Relaxed structures: ZrCuGa

One point defect at a time was put into ZrCuGa: Cu vacancy; Zr-on-Ga antisite; Zr vacancy. The perfect cell has 48 atoms. Its lattice was held, and the atoms relaxed.

ZrCuGa (F-43m), relaxed in r2SCAN+SOC:
{"group": "F-43m", "cell": {"a": 5.956}, "sites": [["Cu", "4c", 0.25, 0.25, 0.25], ["Ga", "4b", 0, 0, 0.5], ["Zr", "4a", 0, 0, 0]]}

A neutral Cu vacancy in ZrCuGa (F-43m), 48-atom cell, relaxed in r2SCAN:
{"group": "I-43m", "cell": {"a": 11.912}, "sites": [["Cu", "6b", 0, 0, 0.5], ["Cu", "24g", 0.0004, 0.2484, 0.2484], ["Ga", "8c", 0.1284, 0.1284, 0.8716], ["Ga", "24g", 0.1251, 0.1251, 0.3717], ["Zr", "8c", 0.1133, 0.1133, 0.1133], ["Zr", "24g", 0.1231, 0.3745, 0.3745]]}

A neutral Cu vacancy in ZrCuGa (F-43m), 48-atom cell, relaxed in PBEsol:
{"group": "I-43m", "cell": {"a": 11.829}, "sites": [["Cu", "6b", 0, 0, 0.5], ["Cu", "24g", 0.0004, 0.2483, 0.2483], ["Ga", "8c", 0.1283, 0.1283, 0.8717], ["Ga", "24g", 0.1252, 0.1252, 0.3718], ["Zr", "8c", 0.1133, 0.1133, 0.1133], ["Zr", "24g", 0.1232, 0.3746, 0.3746]]}

A neutral Cu vacancy in ZrCuGa (F-43m), 48-atom cell, relaxed in r2SCAN+SOC:
{"group": "I-43m", "cell": {"a": 11.911}, "sites": [["Cu", "6b", 0, 0, 0.5], ["Cu", "24g", 0.0004, 0.2484, 0.2484], ["Ga", "8c", 0.1284, 0.1284, 0.8716], ["Ga", "24g", 0.1251, 0.1251, 0.3717], ["Zr", "8c", 0.1133, 0.1133, 0.1133], ["Zr", "24g", 0.1232, 0.3745, 0.3745]]}

A neutral Zr-on-Ga antisite in ZrCuGa (F-43m), 48-atom cell, relaxed in r2SCAN:
{"group": "I-43m", "cell": {"a": 11.912}, "sites": [["Cu", "8c", 0.1271, 0.1271, 0.1271], ["Cu", "24g", 0.1237, 0.3743, 0.3743], ["Ga", "6b", 0, 0, 0.5], ["Ga", "24g", 0.0011, 0.25, 0.25], ["Zr", "2a", 0, 0, 0], ["Zr", "8c", 0.2468, 0.2468, 0.7532], ["Zr", "12d", 0, 0.25, 0.5], ["Zr", "12e", 0, 0, 0.2575]]}

A neutral Zr-on-Ga antisite in ZrCuGa (F-43m), 48-atom cell, relaxed in PBEsol:
{"group": "I-43m", "cell": {"a": 11.829}, "sites": [["Cu", "8c", 0.1275, 0.1275, 0.1275], ["Cu", "24g", 0.1238, 0.3744, 0.3744], ["Ga", "6b", 0, 0, 0.5], ["Ga", "24g", 0.0008, 0.2501, 0.2501], ["Zr", "2a", 0, 0, 0], ["Zr", "8c", 0.2468, 0.2468, 0.7532], ["Zr", "12d", 0, 0.25, 0.5], ["Zr", "12e", 0, 0, 0.2567]]}

A neutral Zr-on-Ga antisite in ZrCuGa (F-43m), 48-atom cell, relaxed in r2SCAN+SOC:
{"group": "I-43m", "cell": {"a": 11.911}, "sites": [["Cu", "8c", 0.1271, 0.1271, 0.1271], ["Cu", "24g", 0.1237, 0.3743, 0.3743], ["Ga", "6b", 0, 0, 0.5], ["Ga", "24g", 0.0011, 0.25, 0.25], ["Zr", "2a", 0, 0, 0], ["Zr", "8c", 0.2468, 0.2468, 0.7532], ["Zr", "12d", 0, 0.25, 0.5], ["Zr", "12e", 0, 0, 0.2575]]}

A neutral Zr vacancy in ZrCuGa (F-43m), 48-atom cell, relaxed in r2SCAN:
{"group": "I-43m", "cell": {"a": 11.912}, "sites": [["Cu", "8c", 0.0787, 0.0787, 0.9213], ["Cu", "24g", 0.1252, 0.1252, 0.3729], ["Ga", "8c", 0.2403, 0.2403, 0.2403], ["Ga", "12d", 0, 0.25, 0.5], ["Ga", "12e", 0, 0, 0.2573], ["Zr", "6b", 0, 0, 0.5], ["Zr", "24g", 0.0135, 0.2421, 0.7579]]}

A neutral Zr vacancy in ZrCuGa (F-43m), 48-atom cell, relaxed in PBEsol:
{"group": "I-43m", "cell": {"a": 11.829}, "sites": [["Cu", "8c", 0.0787, 0.0787, 0.9213], ["Cu", "24g", 0.1252, 0.1252, 0.3729], ["Ga", "8c", 0.2404, 0.2404, 0.2404], ["Ga", "12d", 0, 0.25, 0.5], ["Ga", "12e", 0, 0, 0.2571], ["Zr", "6b", 0, 0, 0.5], ["Zr", "24g", 0.0136, 0.2423, 0.7577]]}

A neutral Zr vacancy in ZrCuGa (F-43m), 48-atom cell, relaxed in r2SCAN+SOC:
{"group": "I-43m", "cell": {"a": 11.911}, "sites": [["Cu", "8c", 0.0787, 0.0787, 0.9213], ["Cu", "24g", 0.1252, 0.1252, 0.3729], ["Ga", "8c", 0.2403, 0.2403, 0.2403], ["Ga", "12d", 0, 0.25, 0.5], ["Ga", "12e", 0, 0, 0.2572], ["Zr", "6b", 0, 0, 0.5], ["Zr", "24g", 0.0135, 0.2421, 0.7579]]}
